Relaxed structures: SnIn4Se7

In SnIn4Se7, every Se atom was replaced by S or Te. Each began in the structure of SnIn4Se7, and the atoms and the lattice relaxed within its symmetry.

SnIn4S7 (P-3m1), relaxed in rVV10 (our DFT code):
{"group": "P-3m1", "cell": {"a": 3.916, "c": 21.239}, "sites": [["In", "2d", "1/3", "2/3", 0.1693], ["In", "2d", "1/3", "2/3", 0.4152], ["S", "1b", 0, 0, 0.5], ["S", "2c", 0, 0, 0.2268], ["S", "2d", "1/3", "2/3", 0.6424], ["S", "2d", "1/3", "2/3", 0.9154], ["Sn", "1a", 0, 0, 0]]}

SnIn4S7 (P-3m1), relaxed in LDA (GPAW):
{"group": "P-3m1", "cell": {"a": 3.794, "c": 20.529}, "sites": [["In", "2d", "1/3", "2/3", 0.169], ["In", "2d", "1/3", "2/3", 0.4157], ["S", "1b", 0, 0, 0.5], ["S", "2c", 0, 0, 0.2273], ["S", "2d", "1/3", "2/3", 0.6433], ["S", "2d", "1/3", "2/3", 0.9161], ["Sn", "1a", 0, 0, 0]]}

SnIn4Te7 (P-3m1), relaxed in rVV10 (our DFT code):
{"group": "P-3m1", "cell": {"a": 4.399, "c": 23.377}, "sites": [["In", "2d", "1/3", "2/3", 0.1684], ["In", "2d", "1/3", "2/3", 0.4158], ["Sn", "1a", 0, 0, 0], ["Te", "1b", 0, 0, 0.5], ["Te", "2c", 0, 0, 0.2322], ["Te", "2d", "1/3", "2/3", 0.6494], ["Te", "2d", "1/3", "2/3", 0.919]]}

SnIn4Te7 (P-3m1), relaxed in LDA (GPAW):
{"group": "P-3m1", "cell": {"a": 4.237, "c": 22.298}, "sites": [["In", "2d", "1/3", "2/3", 0.1688], ["In", "2d", "1/3", "2/3", 0.4161], ["Sn", "1a", 0, 0, 0], ["Te", "1b", 0, 0, 0.5], ["Te", "2c", 0, 0, 0.2346], ["Te", "2d", "1/3", "2/3", 0.6511], ["Te", "2d", "1/3", "2/3", 0.9185]]}

SnIn4S7 (P-3m1), held on the lattice of SnIn4Se7, relaxed in r2SCAN+rVV10 (our DFT code) (doubtful: two programs disagree under rVV10):
{"group": "P-3m1", "cell": {"a": 3.997, "c": 22.237}, "sites": [["In", "2d", "1/3", "2/3", 0.1553], ["In", "2d", "1/3", "2/3", 0.4209], ["S", "1b", 0, 0, 0.5], ["S", "2c", 0, 0, 0.206], ["S", "2d", "1/3", "2/3", 0.6299], ["S", "2d", "1/3", "2/3", 0.9235], ["Sn", "1a", 0, 0, 0]]}

SnIn4S7 (P-3m1), held on the lattice of SnIn4Se7, relaxed in rVV10 (our DFT code) (doubtful: two programs disagree under rVV10):
{"group": "P-3m1", "cell": {"a": 4.097, "c": 22.088}, "sites": [["In", "2d", "1/3", "2/3", 0.16], ["In", "2d", "1/3", "2/3", 0.4185], ["S", "1b", 0, 0, 0.5], ["S", "2c", 0, 0, 0.2118], ["S", "2d", "1/3", "2/3", 0.6337], ["S", "2d", "1/3", "2/3", 0.9216], ["Sn", "1a", 0, 0, 0]]}

SnIn4S7 (P-3m1), held on the lattice of SnIn4Se7, relaxed in LDA (GPAW):
{"group": "P-3m1", "cell": {"a": 3.953, "c": 21.294}, "sites": [["In", "2d", "1/3", "2/3", 0.159], ["In", "2d", "1/3", "2/3", 0.4191], ["S", "1b", 0, 0, 0.5], ["S", "2c", 0, 0, 0.2114], ["S", "2d", "1/3", "2/3", 0.6341], ["S", "2d", "1/3", "2/3", 0.9226], ["Sn", "1a", 0, 0, 0]]}
